Relaxed structures: Sc3RhNi2Sn3

The outermost plane of Sc on both faces of a (10-10) film of Sc3RhNi2Sn3 was replaced by Ti, Y or Hf. The film has 18 atoms in its cell. They relaxed, at the in-plane lattice that an earlier step gave it.

A (10-10) film of Sc3RhNi2Sn3, about 13 Å thick (on the ordered crystal's own axes), relaxed in PBEsol:
18
Lattice="7.254 0 0 0 3.4873 0 0 0 24.2407" pbc="T T F"
Sc 5.194 0 6.685
Sn 2.611 1.744 6.936
Ni 0.001 1.744 7.116
Sc 0.792 0 8.922
Rh 3.604 0 8.937
Sn 5.612 1.744 9.084
Sn 2.591 1.744 10.703
Ni 7.236 1.744 11.098
Sc 5.001 0 11.517
Sc 1.374 0 12.724
Ni 3.609 1.744 13.143
Sn 6.218 1.744 13.537
Sn 1.985 1.744 15.156
Sc 4.419 0 15.318
Rh 7.231 0 15.304
Ni 3.628 1.744 17.125
Sn 6.238 1.744 17.305
Sc 1.567 0 17.555

A (10-10) film of Sc3RhNi2Sn3, about 13 Å thick (on the ordered crystal's own axes), relaxed in r2SCAN:
18
Lattice="7.254 0 0 0 3.4873 0 0 0 24.2407" pbc="T T F"
Sc 5.182 0 6.614
Sn 2.602 1.744 6.863
Ni 7.25 1.744 7.045
Sc 0.807 0 8.88
Rh 3.604 0 8.898
Sn 5.618 1.744 9.038
Sn 2.592 1.744 10.693
Ni 7.229 1.744 11.083
Sc 5.012 0 11.497
Sc 1.385 0 12.744
Ni 3.602 1.744 13.158
Sn 6.219 1.744 13.548
Sn 1.991 1.744 15.203
Rh 7.231 0 15.343
Sc 4.434 0 15.36
Ni 3.623 1.744 17.195
Sn 6.229 1.744 17.378
Sc 1.555 0 17.627

A (10-10) film of Sc3RhNi2Sn3, about 13 Å thick (on the ordered crystal's own axes), with Ti for the outermost Sc, spin-polarized, relaxed in PBEsol:
18
Lattice="7.254 0 0 0 3.4873 0 0 0 23.87" pbc="T T F"
Ti 5.217 0 6.661
Sn 2.645 1.744 6.739
Ni 7.137 1.744 6.885
Sc 0.802 0 8.697
Rh 3.632 0 8.731
Sn 5.629 1.744 8.937
Sn 2.592 1.744 10.5
Ni 7.248 1.744 10.923
Sc 4.996 0 11.347
Sc 1.369 0 12.523
Ni 3.621 1.744 12.947
Sn 6.218 1.744 13.37
Sn 2.002 1.744 14.933
Rh 0.005 0 15.14
Sc 4.429 0 15.173
Ni 3.51 1.744 16.985
Sn 6.272 1.744 17.131
Ti 1.59 0 17.209

A (10-10) film of Sc3RhNi2Sn3, about 13 Å thick (on the ordered crystal's own axes), with Y for the outermost Sc, relaxed in PBEsol:
18
Lattice="7.254 0 0 0 3.4873 0 0 0 23.87" pbc="T T F"
Y 5.265 0 6.268
Sn 2.595 1.744 6.747
Ni 0.053 1.744 6.942
Sc 0.776 0 8.764
Rh 3.574 0 8.754
Sn 5.59 1.744 8.868
Sn 2.58 1.744 10.524
Ni 7.215 1.744 10.912
Sc 4.996 0 11.316
Sc 1.369 0 12.554
Ni 3.588 1.744 12.958
Sn 6.207 1.744 13.346
Sn 1.963 1.744 15.002
Sc 4.403 0 15.106
Rh 7.201 0 15.116
Ni 3.68 1.744 16.928
Sn 6.222 1.744 17.123
Y 1.638 0 17.602

A (10-10) film of Sc3RhNi2Sn3, about 13 Å thick (on the ordered crystal's own axes), with Y for the outermost Sc, relaxed in r2SCAN:
18
Lattice="7.254 0 0 0 3.4873 0 0 0 23.87" pbc="T T F"
Y 5.258 0 6.19
Sn 2.583 1.744 6.672
Ni 0.051 1.744 6.876
Sc 0.789 0 8.724
Rh 3.572 0 8.719
Sn 5.596 1.744 8.821
Sn 2.579 1.744 10.515
Ni 7.208 1.744 10.897
Sc 5.006 0 11.294
Sc 1.379 0 12.576
Ni 3.581 1.744 12.973
Sn 6.206 1.744 13.355
Sn 1.969 1.744 15.049
Sc 4.416 0 15.146
Rh 7.199 0 15.151
Ni 3.678 1.744 16.994
Sn 6.21 1.744 17.198
Y 1.631 0 17.68

A (10-10) film of Sc3RhNi2Sn3, about 13 Å thick (on the ordered crystal's own axes), with Hf for the outermost Sc, relaxed in PBEsol:
18
Lattice="7.254 0 0 0 3.4873 0 0 0 23.87" pbc="T T F"
Hf 5.221 0 6.513
Sn 2.58 1.744 6.715
Ni 7.145 1.744 6.857
Sc 0.805 0 8.691
Rh 3.641 0 8.708
Sn 5.639 1.744 8.955
Sn 2.602 1.744 10.486
Ni 0.006 1.744 10.94
Sc 5.005 0 11.358
Sc 1.378 0 12.512
Ni 3.633 1.744 12.93
Sn 6.229 1.744 13.384
Sn 2.012 1.744 14.915
Rh 0.014 0 15.162
Sc 4.432 0 15.179
Ni 3.518 1.744 17.013
Sn 6.207 1.744 17.155
Hf 1.594 0 17.357

A (10-10) film of Sc3RhNi2Sn3, about 13 Å thick (on the ordered crystal's own axes), with Hf for the outermost Sc, relaxed in r2SCAN:
18
Lattice="7.254 0 0 0 3.4873 0 0 0 23.87" pbc="T T F"
Hf 5.207 0 6.452
Sn 2.57 1.744 6.642
Ni 7.135 1.744 6.784
Sc 0.82 0 8.652
Rh 3.642 0 8.667
Sn 5.646 1.744 8.91
Sn 2.605 1.744 10.477
Ni 0.001 1.744 10.922
Sc 5.017 0 11.338
Sc 1.39 0 12.532
Ni 3.628 1.744 12.948
Sn 6.232 1.744 13.393
Sn 2.019 1.744 14.96
Rh 0.015 0 15.203
Sc 4.447 0 15.218
Ni 3.508 1.744 17.086
Sn 6.196 1.744 17.228
Hf 1.58 0 17.418
